Relaxed structures: MnCr2GeS6

The Cr and Ge atoms of MnCr2GeS6 were arranged in different patterns on the sites that they share. All patterns used one cell of 20 atoms with 6 of these sites, and the atoms and the lattice relaxed.

MnCr2GeS6 (R3), R3 order with 100% unlike pairs, spin-polarized, relaxed in r2SCAN (VASP):
{"group": "R3", "cell": {"a": 6.126, "c": 16.56}, "sites": [["Cr", "3a", 0, 0, 0.3059], ["Cr", "3a", 0, 0, 0.8081], ["Ge", "3a", 0, 0, 0.5006], ["Mn", "3a", 0, 0, 0.0083], ["S", "9b", 0.0005, 0.3106, 0.901], ["S", "9b", 0.016, 0.7078, 0.4037]]}

MnCr2GeS6 (R3), R3 order with 100% unlike pairs, spin-polarized, relaxed in PBEsol (VASP):
{"group": "R3", "cell": {"a": 5.943, "c": 15.876}, "sites": [["Cr", "3a", 0, 0, 0.3085], ["Cr", "3a", 0, 0, 0.8051], ["Ge", "3a", 0, 0, 0.5063], ["Mn", "3a", 0, 0, 0.9992], ["S", "9b", 0.0167, 0.6674, 0.0677], ["S", "9b", 0.0177, 0.3047, 0.905]]}

MnCr2GeS6 (R3), R3 order with 75% unlike pairs, spin-polarized, relaxed in r2SCAN (VASP):
{"group": "R3", "cell": {"a": 6.126, "c": 16.501}, "sites": [["Cr", "3a", 0, 0, 0.3054], ["Cr", "3a", 0, 0, 0.499], ["Ge", "3a", 0, 0, 0.8064], ["Mn", "3a", 0, 0, 0.0021], ["S", "9b", 0.0042, 0.7026, 0.405], ["S", "9b", 0.0208, 0.3519, 0.5697]]}

MnCr2GeS6 (R3), R3 order with 75% unlike pairs, spin-polarized, relaxed in PBEsol (VASP):
{"group": "R3", "cell": {"a": 5.932, "c": 15.891}, "sites": [["Cr", "3a", 0, 0, 0.3068], ["Cr", "3a", 0, 0, 0.5026], ["Ge", "3a", 0, 0, 0.7998], ["Mn", "3a", 0, 0, 0.9996], ["S", "9b", 0.0282, 0.3542, 0.5733], ["S", "9b", 0.0452, 0.6931, 0.0695]]}

MnCr2GeS6 (R3), R3 order with 38% unlike pairs, spin-polarized, relaxed in PBEsol (VASP):
{"group": "R3", "cell": {"a": 5.947, "c": 31.529}, "sites": [["Cr", "3a", 0, 0, 0.097], ["Cr", "3a", 0, 0, 0.5974], ["Cr", "3a", 0, 0, 0.7501], ["Cr", "3a", 0, 0, 0.8455], ["Ge", "3a", 0, 0, 0.2475], ["Ge", "3a", 0, 0, 0.3487], ["Mn", "3a", 0, 0, 0], ["Mn", "3a", 0, 0, 0.5001], ["S", "9b", 0.0119, 0.3379, 0.9655], ["S", "9b", 0.0127, 0.7092, 0.5473], ["S", "9b", 0.0232, 0.3511, 0.4649], ["S", "9b", 0.0441, 0.6832, 0.7145]]}

MnCr2GeS6 (R3), R3 order with 25% unlike pairs, spin-polarized, relaxed in r2SCAN (VASP):
{"group": "R3", "cell": {"a": 6.13, "c": 16.521}, "sites": [["Cr", "3a", 0, 0, 0.4965], ["Cr", "3a", 0, 0, 0.809], ["Ge", "3a", 0, 0, 0.2988], ["Mn", "3a", 0, 0, 0.0071], ["S", "9b", 0.0124, 0.7029, 0.4053], ["S", "9b", 0.0295, 0.3541, 0.5699]]}

MnCr2GeS6 (R3), R3 order with 25% unlike pairs, spin-polarized, relaxed in PBEsol (VASP):
{"group": "R3", "cell": {"a": 5.949, "c": 15.748}, "sites": [["Cr", "3a", 0, 0, 0.1939], ["Cr", "3a", 0, 0, 0.4999], ["Ge", "3a", 0, 0, 0.6978], ["Mn", "3a", 0, 0, 0.9997], ["S", "9b", 0.0101, 0.654, 0.2619], ["S", "9b", 0.0204, 0.3069, 0.0953]]}
